Relaxed structures: NiVO4

In NiVO4, one V atom in 6 was replaced by Ti or Mo. All runs used one cell of 36 atoms, in which the atoms and the lattice relaxed.

NiVO4 (Imma), spin-polarized, relaxed in HSE06:
{"group": "Imma", "cell": {"a": 5.672, "b": 6.063, "c": 6.92}, "sites": [["Ni", "4c", 0.25, 0.25, 0.25], ["O", "8h", 0, 0.0531, 0.2383], ["O", "8i", 0.2342, 0.25, 0.5636], ["V", "4e", 0, 0.25, 0.705]]}

NiVO4 (Imma), spin-polarized, relaxed in HISS:
{"group": "Imma", "cell": {"a": 5.632, "b": 6.038, "c": 6.891}, "sites": [["Ni", "4c", 0.25, 0.25, 0.25], ["O", "8h", 0, 0.0537, 0.2399], ["O", "8i", 0.2344, 0.25, 0.5646], ["V", "4e", 0, 0.25, 0.705]]}

Ti substituting for V in NiVO4 (Imma), 1 in 6, spin-polarized, relaxed in r2SCAN:
{"group": "Imm2", "cell": {"a": 6.152, "b": 17.122, "c": 6.604}, "sites": [["Ni", "4d", 0, 0.0842, 0.5075], ["Ni", "4d", 0, 0.2502, 0.4971], ["Ni", "4d", 0, 0.4168, 0.5002], ["O", "4c", 0.1907, 0.5, 0.5103], ["O", "4c", 0.195, 0, 0.4992], ["O", "4d", 0, 0.0868, 0.8061], ["O", "4d", 0, 0.0882, 0.1951], ["O", "4d", 0, 0.247, 0.1853], ["O", "4d", 0, 0.2547, 0.8045], ["O", "4d", 0, 0.4141, 0.8116], ["O", "4d", 0, 0.4199, 0.1921], ["O", "8e", 0.196, 0.3329, 0.4912], ["O", "8e", 0.1971, 0.1671, 0.5058], ["Ti", "2a", 0, 0, 0.9643], ["V", "2b", 0, 0.5, 0.0418], ["V", "4d", 0, 0.1653, 0.0342], ["V", "4d", 0, 0.3327, 0.9598]]}

Mo substituting for V in NiVO4 (Imma), 1 in 6, spin-polarized, relaxed in r2SCAN:
{"group": "Imm2", "cell": {"a": 6.13, "b": 17.273, "c": 6.753}, "sites": [["Mo", "2a", 0, 0, 0.9605], ["Ni", "4d", 0, 0.0833, 0.4921], ["Ni", "4d", 0, 0.2485, 0.5028], ["Ni", "4d", 0, 0.4143, 0.5028], ["O", "4c", 0.1969, 0.5, 0.5081], ["O", "4c", 0.1977, 0, 0.4875], ["O", "4d", 0, 0.0823, 0.8048], ["O", "4d", 0, 0.0886, 0.1859], ["O", "4d", 0, 0.2485, 0.1934], ["O", "4d", 0, 0.2542, 0.8152], ["O", "4d", 0, 0.4127, 0.8097], ["O", "4d", 0, 0.4212, 0.1892], ["O", "8e", 0.1976, 0.1657, 0.5069], ["O", "8e", 0.1998, 0.3303, 0.4961], ["V", "2b", 0, 0.5, 0.0416], ["V", "4d", 0, 0.1717, 0.0424], ["V", "4d", 0, 0.3349, 0.959]]}

Mo substituting for V in NiVO4 (Imma), 1 in 6, spin-polarized, relaxed in PBEsol (doubtful):
{"group": "Imm2", "cell": {"a": 6.145, "b": 17.093, "c": 6.547}, "sites": [["Mo", "2a", 0, 0, 0.9731], ["Ni", "4d", 0, 0.0834, 0.4961], ["Ni", "4d", 0, 0.2492, 0.5019], ["Ni", "4d", 0, 0.4149, 0.5008], ["O", "4c", 0.1934, 0.5, 0.5044], ["O", "4c", 0.1959, 0, 0.4907], ["O", "4d", 0, 0.0826, 0.7985], ["O", "4d", 0, 0.0869, 0.1926], ["O", "4d", 0, 0.2492, 0.1959], ["O", "4d", 0, 0.253, 0.8117], ["O", "4d", 0, 0.4145, 0.8074], ["O", "4d", 0, 0.4195, 0.1919], ["O", "8e", 0.1965, 0.1662, 0.5045], ["O", "8e", 0.1985, 0.3319, 0.4982], ["V", "2b", 0, 0.5, 0.0339], ["V", "4d", 0, 0.1718, 0.0323], ["V", "4d", 0, 0.3353, 0.967]]}

Mo substituting for V in NiVO4 (Imma), 1 in 6, spin-polarized, relaxed in HSE06:
{"group": "Imm2", "cell": {"a": 6.076, "b": 17.276, "c": 6.949}, "sites": [["Mo", "2b", 0, 0.5, 0.0422], ["Ni", "4d", 0, 0.0866, 0.4946], ["Ni", "4d", 0, 0.2524, 0.4985], ["Ni", "4d", 0, 0.417, 0.5067], ["O", "4c", 0.1972, 0.5, 0.5163], ["O", "4c", 0.1997, 0, 0.4861], ["O", "4d", 0, 0.0768, 0.8152], ["O", "4d", 0, 0.0892, 0.1882], ["O", "4d", 0, 0.243, 0.1816], ["O", "4d", 0, 0.2532, 0.808], ["O", "4d", 0, 0.4091, 0.8176], ["O", "4d", 0, 0.42, 0.1935], ["O", "8e", 0.197, 0.3349, 0.4889], ["O", "8e", 0.2015, 0.1716, 0.5098], ["V", "2a", 0, 0, 0.9555], ["V", "4d", 0, 0.1648, 0.0448], ["V", "4d", 0, 0.3279, 0.9526]]}

Mo substituting for V in NiVO4 (Imma), 1 in 6, spin-polarized, relaxed in HISS:
{"group": "Imm2", "cell": {"a": 6.051, "b": 17.168, "c": 6.916}, "sites": [["Mo", "2a", 0, 0, 0.9582], ["Ni", "4d", 0, 0.0829, 0.4941], ["Ni", "4d", 0, 0.2475, 0.5016], ["Ni", "4d", 0, 0.4133, 0.5047], ["O", "4c", 0.1965, 0, 0.4859], ["O", "4c", 0.2002, 0.5, 0.514], ["O", "4d", 0, 0.0802, 0.8077], ["O", "4d", 0, 0.0909, 0.1815], ["O", "4d", 0, 0.2468, 0.1901], ["O", "4d", 0, 0.2572, 0.8188], ["O", "4d", 0, 0.411, 0.8135], ["O", "4d", 0, 0.4232, 0.1841], ["O", "8e", 0.1965, 0.165, 0.5097], ["O", "8e", 0.2014, 0.328, 0.4907], ["V", "2b", 0, 0.5, 0.0446], ["V", "4d", 0, 0.1721, 0.0465], ["V", "4d", 0, 0.3352, 0.9552]]}
